Relaxed structures: InGaSb2

The amount of Te in InGaSb2 was varied, by putting it in place of one Sb atom (site 3 of 6) in cells of 24 and 12 atoms. In each cell the atoms and the lattice relaxed.

InGaSb2 (Cm), relaxed in r2SCAN (VASP):
{"group": "Cm", "cell": {"a": 23.35, "b": 4.49, "c": 7.775, "beta": 109.43}, "sites": [["Ga", "2a", 0.1702, 0.5, 0.0036], ["Ga", "2a", 0.3318, 0.5, 0.4961], ["Ga", "2a", 0.3321, 0, 0.0009], ["In", "2a", 0.1687, 0, 0.5029], ["In", "2a", 0.4981, 0.5, 0.9937], ["In", "2a", 0.4983, 0, 0.5026], ["Sb", "2a", 0.0414, 0, 0.3736], ["Sb", "2a", 0.0486, 0.5, 0.8828], ["Sb", "2a", 0.2105, 0, 0.8887], ["Sb", "2a", 0.2115, 0.5, 0.3663], ["Sb", "2a", 0.3687, 0.5, 0.8669], ["Sb", "2a", 0.3702, 0, 0.3718]]}

InGaSb2 (Cm), relaxed in PBE (VASP):
{"group": "Cm", "cell": {"a": 23.625, "b": 4.549, "c": 7.871, "beta": 109.41}, "sites": [["Ga", "2a", 0.17, 0.5, 0.0032], ["Ga", "2a", 0.332, 0, 0.0009], ["Ga", "2a", 0.332, 0.5, 0.4962], ["In", "2a", 0.1689, 0, 0.5027], ["In", "2a", 0.498, 0.5, 0.9942], ["In", "2a", 0.4985, 0, 0.5025], ["Sb", "2a", 0.0415, 0, 0.3738], ["Sb", "2a", 0.0482, 0.5, 0.8826], ["Sb", "2a", 0.2103, 0, 0.8883], ["Sb", "2a", 0.2116, 0.5, 0.3664], ["Sb", "2a", 0.3687, 0.5, 0.8672], ["Sb", "2a", 0.3704, 0, 0.3719]]}

InGaSb2 (Cm), relaxed in AM05 (SIESTA):
{"group": "Cm", "cell": {"a": 23.376, "b": 4.499, "c": 7.786, "beta": 109.41}, "sites": [["Ga", "2a", 0.1699, 0.5, 0.003], ["Ga", "2a", 0.3321, 0.5, 0.4964], ["Ga", "2a", 0.3321, 0, 0.0008], ["In", "2a", 0.1689, 0, 0.5029], ["In", "2a", 0.498, 0.5, 0.9942], ["In", "2a", 0.4984, 0, 0.5025], ["Sb", "2a", 0.0415, 0, 0.3739], ["Sb", "2a", 0.0481, 0.5, 0.8825], ["Sb", "2a", 0.2103, 0, 0.8884], ["Sb", "2a", 0.2115, 0.5, 0.3664], ["Sb", "2a", 0.3688, 0.5, 0.8673], ["Sb", "2a", 0.3703, 0, 0.3717]]}

Te substituting for Sb (site 3 of 6) in InGaSb2 (Cm), 8.33% Te, relaxed in r2SCAN (VASP):
24
Lattice="-2.6202 4.5279 7.3634 2.6204 4.5275 -7.3631 -11.7299 2.2636 0.0217" pbc="T T T"
In -9.07 6.796 -7.276
In -2.608 4.444 -3.738
In -10.384 4.535 -3.674
Ga -6.592 6.787 -3.684
Sb -7.709 4.511 -2.71
Sb 0.014 4.543 -2.739
Te -4.003 6.792 -2.69
Ga -3.956 2.267 0.008
Ga -7.808 4.535 0.016
Ga -7.803 9.041 0.018
In -11.694 6.79 0.084
Ga -3.991 6.793 0.091
Sb -5.239 4.505 0.795
Sb -5.236 9.081 0.794
Sb -1.424 2.265 0.863
Sb -1.425 6.794 0.86
Sb -8.975 2.259 0.971
Sb -8.991 6.79 0.986
In -5.222 4.614 3.629
In -12.979 4.523 3.679
Ga -9.132 6.787 3.702
Sb -2.593 4.516 4.625
Sb -10.318 4.536 4.659
Sb -6.659 6.793 4.697

Te substituting for Sb (site 3 of 6) in InGaSb2 (Cm), 8.33% Te, relaxed in PBE (VASP):
24
Lattice="-2.6543 4.5798 7.4513 2.6545 4.5786 -7.4505 -11.8689 2.2893 0.0269" pbc="T T T"
In -9.175 6.873 -7.359
In -2.636 4.494 -3.776
In -10.508 4.586 -3.713
Ga -6.664 6.866 -3.725
Sb 0.019 4.595 -2.77
Sb -7.801 4.563 -2.74
Te -4.044 6.868 -2.716
Ga -4.005 2.29 0.01
Ga -7.904 4.588 0.018
Ga -7.901 9.146 0.018
In -11.836 6.866 0.088
Ga -4.037 6.869 0.101
Sb -5.304 4.554 0.811
Sb -5.304 9.184 0.811
Sb -1.439 2.289 0.874
Sb -1.436 6.871 0.873
Sb -9.084 2.286 0.983
Sb -9.104 6.869 0.996
In -13.133 4.573 3.726
In -5.282 4.665 3.679
Ga -9.242 6.869 3.743
Sb -10.442 4.591 4.715
Sb -2.621 4.566 4.681
Sb -6.739 6.87 4.755

Te substituting for Sb (site 3 of 6) in InGaSb2 (Cm), 8.33% Te, relaxed in AM05 (SIESTA):
24
Lattice="-2.6272 4.5328 7.3728 2.6271 4.5308 -7.3716 -11.7435 2.266 0.0281" pbc="T T T"
In -9.074 6.801 -7.277
In -2.61 4.45 -3.737
In -10.396 4.538 -3.672
Ga -6.593 6.795 -3.685
Sb -7.718 4.516 -2.709
Sb 0.018 4.546 -2.742
Te -4.003 6.798 -2.684
Ga -3.959 2.266 0.012
Ga -7.822 4.542 0.018
Ga -7.82 9.051 0.018
In -11.71 6.794 0.088
Ga -3.994 6.798 0.104
Sb -5.249 4.506 0.802
Sb -5.249 9.09 0.801
Sb -1.421 2.265 0.867
Sb -1.418 6.799 0.864
Sb -8.986 2.263 0.973
Sb -9.008 6.799 0.986
In -5.228 4.616 3.639
In -12.996 4.527 3.691
Ga -9.147 6.799 3.704
Sb -2.595 4.52 4.634
Sb -10.333 4.545 4.666
Sb -6.668 6.799 4.704

Te substituting for Sb (site 3 of 6) in InGaSb2 (Cm), 16.7% Te, relaxed in r2SCAN (VASP):
12
Lattice="0 4.5237 0 -2.5978 0 7.4095 11.8165 -2.2619 0.0446" pbc="T T T"
In 0.04 0 0.084
Ga 7.825 0 0.107
Sb 6.509 2.262 0.795
Sb 10.385 0 0.933
Sb 2.762 0 0.968
In 6.637 2.262 3.634
Ga 2.572 0 3.685
In -1.236 2.262 3.697
Te 5.137 0 4.727
Sb 1.44 2.262 4.68
Sb 9.237 2.262 4.725
Ga 1.343 2.262 7.404

Te substituting for Sb (site 3 of 6) in InGaSb2 (Cm), 16.7% Te, relaxed in PBE (VASP):
12
Lattice="0 4.5862 0 -2.6307 0 7.4939 11.9592 -2.2931 0.0427" pbc="T T T"
In 0.041 0 0.081
Ga 7.919 0 0.105
Sb 6.585 2.293 0.802
Sb 10.517 0 0.933
Sb 2.789 0 0.985
Ga 2.598 0 3.737
In -1.253 2.293 3.73
In 6.723 2.293 3.678
Sb 1.451 2.293 4.737
Te 5.205 0 4.775
Sb 9.357 2.293 4.772
Ga 1.348 2.293 7.495

Te substituting for Sb (site 3 of 6) in InGaSb2 (Cm), 16.7% Te, relaxed in AM05 (SIESTA):
12
Lattice="0 4.5418 0 -2.607 0 7.4139 11.8352 -2.2709 0.0365" pbc="T T T"
In 0.044 0 0.08
Ga 7.839 0 0.103
Sb 6.518 2.271 0.789
Sb 10.412 0 0.917
Sb 2.763 0 0.971
In 6.645 2.271 3.637
Ga 2.568 0 3.694
In -1.243 2.271 3.692
Te 5.142 0 4.724
Sb 1.433 2.271 4.684
Sb 9.258 2.271 4.714
Ga 1.331 2.271 7.413
